Relaxed structures: In6NP4As

In In6NP4As, every In atom was replaced by Al or Ga. Each began in the structure of In6NP4As, and the atoms and the lattice relaxed within its symmetry.

In6NP4As (P3m1), relaxed in rev-vdW-DF2 (VASP):
{"group": "P3m1", "cell": {"a": 4.115, "c": 20.244}, "sites": [["As", "1b", "1/3", "2/3", 0.7781], ["In", "1a", 0, 0, 0.0003], ["In", "1a", 0, 0, 0.5132], ["In", "1b", "1/3", "2/3", 0.1713], ["In", "1b", "1/3", "2/3", 0.6467], ["In", "1c", "2/3", "1/3", 0.3422], ["In", "1c", "2/3", "1/3", 0.8294], ["N", "1a", 0, 0, 0.6212], ["P", "1a", 0, 0, 0.1265], ["P", "1b", "1/3", "2/3", 0.2974], ["P", "1c", "2/3", "1/3", 0.4682], ["P", "1c", "2/3", "1/3", 0.9555]]}

In6NP4As (P3m1), relaxed in OFR2 (VASP):
{"group": "P3m1", "cell": {"a": 4.082, "c": 20.082}, "sites": [["As", "1b", "1/3", "2/3", 0.778], ["In", "1a", 0, 0, 0.5138], ["In", "1a", 0, 0, 0.9999], ["In", "1b", "1/3", "2/3", 0.1711], ["In", "1b", "1/3", "2/3", 0.647], ["In", "1c", "2/3", "1/3", 0.3424], ["In", "1c", "2/3", "1/3", 0.8288], ["N", "1a", 0, 0, 0.6221], ["P", "1a", 0, 0, 0.1261], ["P", "1b", "1/3", "2/3", 0.2974], ["P", "1c", "2/3", "1/3", 0.4685], ["P", "1c", "2/3", "1/3", 0.9549]]}

In6NP4As (P3m1), relaxed in LAK (VASP):
{"group": "P3m1", "cell": {"a": 4.158, "c": 20.397}, "sites": [["As", "1b", "1/3", "2/3", 0.7793], ["In", "1a", 0, 0, 0.5129], ["In", "1a", 0, 0, 0.9999], ["In", "1b", "1/3", "2/3", 0.1706], ["In", "1b", "1/3", "2/3", 0.6481], ["In", "1c", "2/3", "1/3", 0.3415], ["In", "1c", "2/3", "1/3", 0.8295], ["N", "1a", 0, 0, 0.6209], ["P", "1a", 0, 0, 0.1263], ["P", "1b", "1/3", "2/3", 0.2971], ["P", "1c", "2/3", "1/3", 0.4681], ["P", "1c", "2/3", "1/3", 0.9557]]}

In6NP4As (P3m1), relaxed in LC-ωPBE (our DFT code):
{"group": "P3m1", "cell": {"a": 4.027, "c": 19.753}, "sites": [["As", "1b", "1/3", "2/3", 0.7788], ["In", "1a", 0, 0, 0.5134], ["In", "1a", 0, 0, 0.9991], ["In", "1b", "1/3", "2/3", 0.1706], ["In", "1b", "1/3", "2/3", 0.6494], ["In", "1c", "2/3", "1/3", 0.342], ["In", "1c", "2/3", "1/3", 0.8281], ["N", "1a", 0, 0, 0.6218], ["P", "1a", 0, 0, 0.1259], ["P", "1b", "1/3", "2/3", 0.2975], ["P", "1c", "2/3", "1/3", 0.4689], ["P", "1c", "2/3", "1/3", 0.9545]]}

Al6NP4As (P3m1), unstable to distortion according to a learned potential, relaxed in OFR2 (VASP):
{"group": "P3m1", "cell": {"a": 3.77, "c": 18.534}, "sites": [["Al", "1a", 0, 0, 0.5178], ["Al", "1a", 0, 0, 0.9989], ["Al", "1b", "1/3", "2/3", 0.1716], ["Al", "1b", "1/3", "2/3", 0.6453], ["Al", "1c", "2/3", "1/3", 0.3439], ["Al", "1c", "2/3", "1/3", 0.8266], ["As", "1b", "1/3", "2/3", 0.7759], ["N", "1a", 0, 0, 0.6199], ["P", "1a", 0, 0, 0.1263], ["P", "1b", "1/3", "2/3", 0.2988], ["P", "1c", "2/3", "1/3", 0.4711], ["P", "1c", "2/3", "1/3", 0.9538]]}

Al6NP4As (P3m1), unstable to distortion according to a learned potential, relaxed in LC-ωPBE (our DFT code):
{"group": "P3m1", "cell": {"a": 3.738, "c": 18.454}, "sites": [["Al", "1a", 0, 0, 0.518], ["Al", "1a", 0, 0, 0.999], ["Al", "1b", "1/3", "2/3", 0.1716], ["Al", "1b", "1/3", "2/3", 0.646], ["Al", "1c", "2/3", "1/3", 0.3441], ["Al", "1c", "2/3", "1/3", 0.8266], ["As", "1b", "1/3", "2/3", 0.7759], ["N", "1a", 0, 0, 0.6195], ["P", "1a", 0, 0, 0.1261], ["P", "1b", "1/3", "2/3", 0.2986], ["P", "1c", "2/3", "1/3", 0.4711], ["P", "1c", "2/3", "1/3", 0.9535]]}

Ga6NP4As (P3m1), unstable to distortion according to a learned potential, relaxed in rev-vdW-DF2 (VASP):
{"group": "P3m1", "cell": {"a": 3.806, "c": 18.634}, "sites": [["As", "1b", "1/3", "2/3", 0.7789], ["Ga", "1a", 0, 0, 0.0001], ["Ga", "1a", 0, 0, 0.5135], ["Ga", "1b", "1/3", "2/3", 0.1711], ["Ga", "1b", "1/3", "2/3", 0.6465], ["Ga", "1c", "2/3", "1/3", 0.342], ["Ga", "1c", "2/3", "1/3", 0.8294], ["N", "1a", 0, 0, 0.6193], ["P", "1a", 0, 0, 0.1269], ["P", "1b", "1/3", "2/3", 0.2978], ["P", "1c", "2/3", "1/3", 0.4686], ["P", "1c", "2/3", "1/3", 0.9559]]}

Ga6NP4As (P3m1), unstable to distortion according to a learned potential, relaxed in OFR2 (VASP):
{"group": "P3m1", "cell": {"a": 3.769, "c": 18.449}, "sites": [["As", "1b", "1/3", "2/3", 0.7788], ["Ga", "1a", 0, 0, 0.5137], ["Ga", "1a", 0, 0, 0.9999], ["Ga", "1b", "1/3", "2/3", 0.1711], ["Ga", "1b", "1/3", "2/3", 0.6469], ["Ga", "1c", "2/3", "1/3", 0.3421], ["Ga", "1c", "2/3", "1/3", 0.8289], ["N", "1a", 0, 0, 0.6198], ["P", "1a", 0, 0, 0.1267], ["P", "1b", "1/3", "2/3", 0.2978], ["P", "1c", "2/3", "1/3", 0.4687], ["P", "1c", "2/3", "1/3", 0.9555]]}

Ga6NP4As (P3m1), unstable to distortion according to a learned potential, relaxed in LC-ωPBE (our DFT code):
{"group": "P3m1", "cell": {"a": 3.729, "c": 18.282}, "sites": [["As", "1b", "1/3", "2/3", 0.779], ["Ga", "1a", 0, 0, 0.5142], ["Ga", "1a", 0, 0, 0.9991], ["Ga", "1b", "1/3", "2/3", 0.1707], ["Ga", "1b", "1/3", "2/3", 0.6487], ["Ga", "1c", "2/3", "1/3", 0.3421], ["Ga", "1c", "2/3", "1/3", 0.8281], ["N", "1a", 0, 0, 0.6202], ["P", "1a", 0, 0, 0.1262], ["P", "1b", "1/3", "2/3", 0.2978], ["P", "1c", "2/3", "1/3", 0.4692], ["P", "1c", "2/3", "1/3", 0.9547]]}
